Relaxed structures: Ge2As2Te5

A uniaxial stress strained Ge2As2Te5 along [11-20]. Positive strain is tensile. The atoms and the rest of the lattice relaxed, so that the only stress is the imposed one.

Ge2As2Te5 (P-3m1), relaxed in vdW-DF-cx (VASP):
{"group": "P-3m1", "cell": {"a": 4.123, "c": 16.522}, "sites": [["As", "2c", 0, 0, 0.3226], ["Ge", "2d", "1/3", "2/3", 0.107], ["Te", "1a", 0, 0, 0], ["Te", "2d", "1/3", "2/3", 0.4168], ["Te", "2d", "1/3", "2/3", 0.7883]]}

Ge2As2Te5 (P-3m1), relaxed in vdW-DF2 (VASP):
{"group": "P-3m1", "cell": {"a": 4.352, "c": 17.714}, "sites": [["As", "2c", 0, 0, 0.3205], ["Ge", "2d", "1/3", "2/3", 0.1058], ["Te", "1a", 0, 0, 0], ["Te", "2d", "1/3", "2/3", 0.4086], ["Te", "2d", "1/3", "2/3", 0.7915]]}

Ge2As2Te5 (P-3m1), relaxed in LDA (CP2K):
{"group": "P-3m1", "cell": {"a": 4.09, "c": 16.433}, "sites": [["As", "2c", 0, 0, 0.3203], ["Ge", "2d", "1/3", "2/3", 0.106], ["Te", "1a", 0, 0, 0], ["Te", "2d", "1/3", "2/3", 0.4142], ["Te", "2d", "1/3", "2/3", 0.7908]]}

Ge2As2Te5 (P-3m1), -0.75% uniaxial strain along [11-20], relaxed in r2SCAN+rVV10 (our DFT code):
{"group": "C2/m", "cell": {"a": 7.133, "b": 4.081, "c": 16.911, "beta": 90.24}, "sites": [["As", "4i", 0.0011, 0, 0.684], ["Ge", "4i", 0.167, 0.5, 0.8954], ["Te", "2a", 0, 0, 0], ["Te", "4i", 0.1666, 0.5, 0.2059], ["Te", "4i", 0.1669, 0.5, 0.5929]]}

Ge2As2Te5 (P-3m1), -0.75% uniaxial strain along [11-20], relaxed in rVV10 (our DFT code):
{"group": "C2/m", "cell": {"a": 7.326, "b": 4.192, "c": 16.976, "beta": 90.23}, "sites": [["As", "4i", 0.0002, 0, 0.677], ["Ge", "4i", 0.1668, 0.5, 0.8932], ["Te", "2a", 0, 0, 0], ["Te", "4i", 0.1665, 0.5, 0.5852], ["Te", "4i", 0.1668, 0.5, 0.2109]]}

Ge2As2Te5 (P-3m1), -0.75% uniaxial strain along [11-20], relaxed in vdW-DF-cx (VASP):
{"group": "C2/m", "cell": {"a": 7.152, "b": 4.092, "c": 16.578, "beta": 90.24}, "sites": [["As", "4i", 0.0001, 0, 0.3223], ["Ge", "4i", 0.1666, 0.5, 0.8931], ["Te", "2a", 0, 0, 0], ["Te", "4i", 0.1665, 0.5, 0.5835], ["Te", "4i", 0.1667, 0.5, 0.2115]]}

Ge2As2Te5 (P-3m1), -0.75% uniaxial strain along [11-20], relaxed in LDA (CP2K):
{"group": "C2/m", "cell": {"a": 7.092, "b": 4.059, "c": 16.486, "beta": 90.22}, "sites": [["As", "4i", 0.0003, 0, 0.32], ["Ge", "4i", 0.1666, 0.5, 0.8941], ["Te", "2a", 0, 0, 0], ["Te", "4i", 0.1665, 0.5, 0.5862], ["Te", "4i", 0.1667, 0.5, 0.209]]}

Ge2As2Te5 (P-3m1), -1.5% uniaxial strain along [11-20], relaxed in r2SCAN+rVV10 (our DFT code):
{"group": "C2/m", "cell": {"a": 7.144, "b": 4.05, "c": 16.964, "beta": 90.47}, "sites": [["As", "4i", 0.0024, 0, 0.6842], ["Ge", "4i", 0.1675, 0.5, 0.8955], ["Te", "2a", 0, 0, 0], ["Te", "4i", 0.1664, 0.5, 0.2057], ["Te", "4i", 0.1672, 0.5, 0.5932]]}

Ge2As2Te5 (P-3m1), -1.5% uniaxial strain along [11-20], relaxed in rVV10 (our DFT code):
{"group": "C2/m", "cell": {"a": 7.337, "b": 4.161, "c": 17.032, "beta": 90.46}, "sites": [["As", "4i", 0.0005, 0, 0.6773], ["Ge", "4i", 0.1669, 0.5, 0.8933], ["Te", "2a", 0, 0, 0], ["Te", "4i", 0.1663, 0.5, 0.5855], ["Te", "4i", 0.1669, 0.5, 0.2107]]}

Ge2As2Te5 (P-3m1), -1.5% uniaxial strain along [11-20], relaxed in vdW-DF-cx (VASP):
{"group": "C2/m", "cell": {"a": 7.162, "b": 4.061, "c": 16.633, "beta": 90.48}, "sites": [["As", "4i", 0.0001, 0, 0.3221], ["Ge", "4i", 0.1667, 0.5, 0.8932], ["Te", "2a", 0, 0, 0], ["Te", "4i", 0.1663, 0.5, 0.5838], ["Te", "4i", 0.1667, 0.5, 0.2113]]}

Ge2As2Te5 (P-3m1), -1.5% uniaxial strain along [11-20], relaxed in LDA (CP2K):
{"group": "C2/m", "cell": {"a": 7.103, "b": 4.028, "c": 16.548, "beta": 90.45}, "sites": [["As", "4i", 0.0002, 0, 0.6805], ["Ge", "4i", 0.1667, 0.5, 0.8942], ["Te", "2a", 0, 0, 0], ["Te", "4i", 0.1663, 0.5, 0.5867], ["Te", "4i", 0.1669, 0.5, 0.2087]]}

Ge2As2Te5 (P-3m1), -2.25% uniaxial strain along [11-20], relaxed in r2SCAN+rVV10 (our DFT code):
{"group": "C2/m", "cell": {"a": 7.156, "b": 4.02, "c": 17.017, "beta": 90.7}, "sites": [["As", "4i", 0.0036, 0, 0.6845], ["Ge", "4i", 0.1679, 0.5, 0.8955], ["Te", "2a", 0, 0, 0], ["Te", "4i", 0.1662, 0.5, 0.2055], ["Te", "4i", 0.1674, 0.5, 0.5935]]}

Ge2As2Te5 (P-3m1), -2.25% uniaxial strain along [11-20], relaxed in rVV10 (our DFT code):
{"group": "C2/m", "cell": {"a": 7.347, "b": 4.129, "c": 17.089, "beta": 90.67}, "sites": [["As", "4i", 0.0009, 0, 0.6776], ["Ge", "4i", 0.167, 0.5, 0.8934], ["Te", "2a", 0, 0, 0], ["Te", "4i", 0.1662, 0.5, 0.5859], ["Te", "4i", 0.167, 0.5, 0.2104]]}

Ge2As2Te5 (P-3m1), -2.25% uniaxial strain along [11-20], relaxed in vdW-DF-cx (VASP):
{"group": "C2/m", "cell": {"a": 7.173, "b": 4.03, "c": 16.689, "beta": 90.75}, "sites": [["As", "4i", 0.0004, 0, 0.6782], ["Ge", "4i", 0.1668, 0.5, 0.8932], ["Te", "2a", 0, 0, 0], ["Te", "4i", 0.1662, 0.5, 0.5841], ["Te", "4i", 0.1668, 0.5, 0.2111]]}

Ge2As2Te5 (P-3m1), -2.25% uniaxial strain along [11-20], relaxed in vdW-DF2 (VASP):
{"group": "C2/m", "cell": {"a": 7.748, "b": 4.254, "c": 17.888, "beta": 90.43}, "sites": [["As", "4i", 0.0803, 0, 0.3194], ["Ge", "4i", 0.1995, 0.5, 0.105], ["Te", "2a", 0, 0, 0], ["Te", "4i", 0.1478, 0.5, 0.7936], ["Te", "4i", 0.2145, 0.5, 0.4079]]}

Ge2As2Te5 (P-3m1), -2.25% uniaxial strain along [11-20], relaxed in LDA (CP2K):
{"group": "C2/m", "cell": {"a": 7.113, "b": 3.998, "c": 16.604, "beta": 90.7}, "sites": [["As", "4i", 0.0005, 0, 0.6808], ["Ge", "4i", 0.1668, 0.5, 0.8943], ["Te", "2a", 0, 0, 0], ["Te", "4i", 0.1662, 0.5, 0.587], ["Te", "4i", 0.1669, 0.5, 0.2084]]}

Ge2As2Te5 (P-3m1), -2.25% uniaxial strain along [11-20], other dimensions held, relaxed in r2SCAN+rVV10 (our DFT code):
{"group": "C2/m", "cell": {"a": 7.122, "b": 4.02, "c": 16.857, "beta": 90.0}, "sites": [["As", "4i", 0.0094, 0, 0.6828], ["Ge", "4i", 0.1698, 0.5, 0.895], ["Te", "2a", 0, 0, 0], ["Te", "4i", 0.1625, 0.5, 0.2066], ["Te", "4i", 0.1749, 0.5, 0.5909]]}

Ge2As2Te5 (P-3m1), -2.25% uniaxial strain along [11-20], other dimensions held, relaxed in rVV10 (our DFT code):
{"group": "C2/m", "cell": {"a": 7.316, "b": 4.129, "c": 16.921, "beta": 90.0}, "sites": [["As", "4i", 0.0049, 0, 0.6765], ["Ge", "4i", 0.1683, 0.5, 0.893], ["Te", "2a", 0, 0, 0], ["Te", "4i", 0.1647, 0.5, 0.2112], ["Te", "4i", 0.1716, 0.5, 0.5839]]}

Ge2As2Te5 (P-3m1), -2.25% uniaxial strain along [11-20], other dimensions held, relaxed in vdW-DF-cx (VASP):
{"group": "C2/m", "cell": {"a": 7.141, "b": 4.03, "c": 16.524, "beta": 90.0}, "sites": [["As", "4i", 0.0045, 0, 0.677], ["Ge", "4i", 0.1681, 0.5, 0.8929], ["Te", "2a", 0, 0, 0], ["Te", "4i", 0.1646, 0.5, 0.2119], ["Te", "4i", 0.1717, 0.5, 0.5821]]}

Ge2As2Te5 (P-3m1), -2.25% uniaxial strain along [11-20], other dimensions held, relaxed in LDA (CP2K):
{"group": "C2/m", "cell": {"a": 7.083, "b": 3.998, "c": 16.432, "beta": 90.0}, "sites": [["As", "4i", 0.0053, 0, 0.6793], ["Ge", "4i", 0.1683, 0.5, 0.8939], ["Te", "2a", 0, 0, 0], ["Te", "4i", 0.1642, 0.5, 0.2095], ["Te", "4i", 0.1724, 0.5, 0.5846]]}
